Tetragonal Na3Zr3In2C2 from first principles

This crystal was built from Sr3Hf3In2C2 (P-4m2; itself made from Y3InC by substitution) by replacing Hf by Zr, then replacing Sr by Na.

How was it computed?
We optimised the atoms and lattice with plane-wave r2SCAN in VASP, keeping the symmetry. For comparison we relaxed it with PBEsol (VASP) and the machine-learned potential MACE-MPA-0.

Computing times, on virtual CPUs of a shared Intel Xeon server
Method | k-points | One run
r2SCAN (VASP) | 6×6×3 | not given
r2SCAN (GPAW) | 6×6×3 | 5.2 min on 8 CPUs
PBEsol (VASP) | 6×6×3 | not given
revTPSS (VASP) | 6×6×3 | not given
MACE-MPA-0 | n/a | under 1 s on 1 CPU
One run is the wall time to compute the 10-atom cell from scratch, at fixed geometry with those k-points, plus any analysis of its bands, orbitals and charges, which differs between methods.

The formation energy's elemental references include diamond-cubic C. The density of states is a broadened average over interpolated bands, and can be 20% or more from the value at the Fermi level itself.

Where are the atoms?
The crystal is tetragonal (P-4m2). Its primitive cell in POSCAR format:
Na3Zr3In2C2
1.0
4.5255 0 0
0 4.5255 0
0 0 9.7177
C Na In Zr
2 3 2 3
Direct
0.5 0.5 0.2223
0.5 0.5 0.7777
0 0.5 0.2675
0.5 0 0.7325
0.5 0.5 0.5
0 0 0
0 0 0.5
0.5 0 0.2512
0.5 0.5 0
0 0.5 0.7488

What does the calculation predict?
Property | Method and value
Formation energy (eV/atom) | r2SCAN gives −0.012, PBEsol gives 0.120, MACE-MPA-0 gives 0.115
Volume per atom (Å³) | r2SCAN gives 19.90, PBEsol gives 19.47, MACE-MPA-0 gives 20.19
Density of states at E_F (states/eV per atom) | r2SCAN gives 0.52, PBEsol gives 0.56

It has no band gap in r2SCAN.

What is known of its stability?
At 0 K, MACE-MPA-0 finds it unstable, with imaginary vibration at the zone centre (down to 125i cm⁻¹).